Relaxed structures: TiSiC2

A uniaxial stress strained TiSiC2 along [0001]. Positive strain is tensile. Indices refer to the conventional cell of the ordered crystal (R3m). The atoms and the rest of the lattice relaxed, so that the only stress is the imposed one.

TiSiC2 (R3m), -1.6% uniaxial strain along [0001], relaxed in PBEsol:
{"group": "R3m", "cell": {"a": 3.181, "c": 15.732}, "sites": [["C", "3a", 0, 0, 0.5055], ["C", "3a", 0, 0, 0.9943], ["Si", "3a", 0, 0, 0.8746], ["Ti", "3a", 0, 0, 0.3756]]}

TiSiC2 (R3m), -0.8% uniaxial strain along [0001], relaxed in PBEsol:
{"group": "R3m", "cell": {"a": 3.174, "c": 15.859}, "sites": [["C", "3a", 0, 0, 0.006], ["C", "3a", 0, 0, 0.4945], ["Si", "3a", 0, 0, 0.1253], ["Ti", "3a", 0, 0, 0.6242]]}

TiSiC2 (R3m), +0.8% uniaxial strain along [0001], relaxed in PBEsol:
{"group": "R3m", "cell": {"a": 3.163, "c": 16.115}, "sites": [["C", "3a", 0, 0, 0.0066], ["C", "3a", 0, 0, 0.4946], ["Si", "3a", 0, 0, 0.125], ["Ti", "3a", 0, 0, 0.6238]]}

TiSiC2 (R3m), +1.6% uniaxial strain along [0001], relaxed in PBEsol:
{"group": "R3m", "cell": {"a": 3.158, "c": 16.243}, "sites": [["C", "3a", 0, 0, 0.5054], ["C", "3a", 0, 0, 0.9932], ["Si", "3a", 0, 0, 0.875], ["Ti", "3a", 0, 0, 0.3764]]}

TiSiC2 (R3m), +1.6% uniaxial strain along [0001], other dimensions held, relaxed in PBEsol:
{"group": "R3m", "cell": {"a": 3.169, "c": 16.243}, "sites": [["C", "3a", 0, 0, 0.0067], ["C", "3a", 0, 0, 0.4946], ["Si", "3a", 0, 0, 0.125], ["Ti", "3a", 0, 0, 0.6237]]}
